Relaxed structures: MgCdF4

Films of MgCdF4 with (100) faces were cut to different thicknesses. Each has the bulk's composition, and bare surfaces. Indices refer to the conventional cell of the ordered crystal (Cmmm). On the tetragonal axes of the simpler crystal in which Mg and Cd aren't told apart, (100) is of the type {110}. The in-plane lattice was held at the bulk's, and all atoms relaxed.

The (100) surface of MgCdF4 (Cmmm), 3.5 Å film, relaxed in PBEsol (VASP):
6
Lattice="6.9687 0 0 0 3.2411 0 0 0 16.0309" pbc="T T F"
F 3.484 1.621 6.577
F 1.148 0 8.015
Cd 3.484 0 8.015
F 5.821 0 8.015
Mg 0 1.621 8.015
F 3.484 1.621 9.454

The (100) surface of MgCdF4 (Cmmm), 7.0 Å film, relaxed in PBEsol (VASP):
12
Lattice="6.9687 0 0 0 3.2411 0 0 0 19.5125" pbc="T T F"
F 3.484 1.621 6.329
Cd 3.484 0 7.694
F 1.198 0 8.007
F 5.77 0 8.007
Mg 0 1.621 8.295
F 3.484 1.621 9.311
F 0 1.621 10.202
Mg 3.484 1.621 11.217
F 2.286 0 11.505
F 4.683 0 11.505
Cd 0 0 11.819
F 0 1.621 13.184

The (100) surface of MgCdF4 (Cmmm), 10.4 Å film, relaxed in PBEsol (VASP):
18
Lattice="6.9687 0 0 0 3.2411 0 0 0 22.9941" pbc="T T F"
F 3.484 1.621 6.545
F 1.188 0 7.867
Cd 3.484 0 7.923
F 5.781 0 7.867
Mg 0 1.621 8.057
F 3.484 1.621 9.524
F 0 1.621 9.979
Cd 0 0 11.497
F 2.216 0 11.497
F 4.753 0 11.497
Mg 3.484 1.621 11.497
F 0 1.621 13.015
F 3.484 1.621 13.47
Mg 0 1.621 14.937
F 1.188 0 15.127
Cd 3.484 0 15.071
F 5.781 0 15.127
F 3.484 1.621 16.449

The (100) surface of MgCdF4 (Cmmm), 13.9 Å film, relaxed in PBEsol (VASP):
24
Lattice="6.9687 0 0 0 3.2411 0 0 0 26.4757" pbc="T T F"
F 3.484 1.621 6.438
Cd 3.484 0 7.812
F 1.19 0 7.935
F 5.779 0 7.935
Mg 0 1.621 8.164
F 3.484 1.621 9.415
F 0 1.621 10.084
F 2.224 0 11.437
F 4.745 0 11.437
Mg 3.484 1.621 11.362
Cd 0 0 11.623
F 0 1.621 13.123
F 3.484 1.621 13.353
Cd 3.484 0 14.853
F 1.261 0 15.038
F 5.708 0 15.038
Mg 0 1.621 15.114
F 3.484 1.621 16.392
F 0 1.621 17.06
Mg 3.484 1.621 18.312
F 2.295 0 18.541
F 4.674 0 18.541
Cd 0 0 18.663
F 0 1.621 20.037
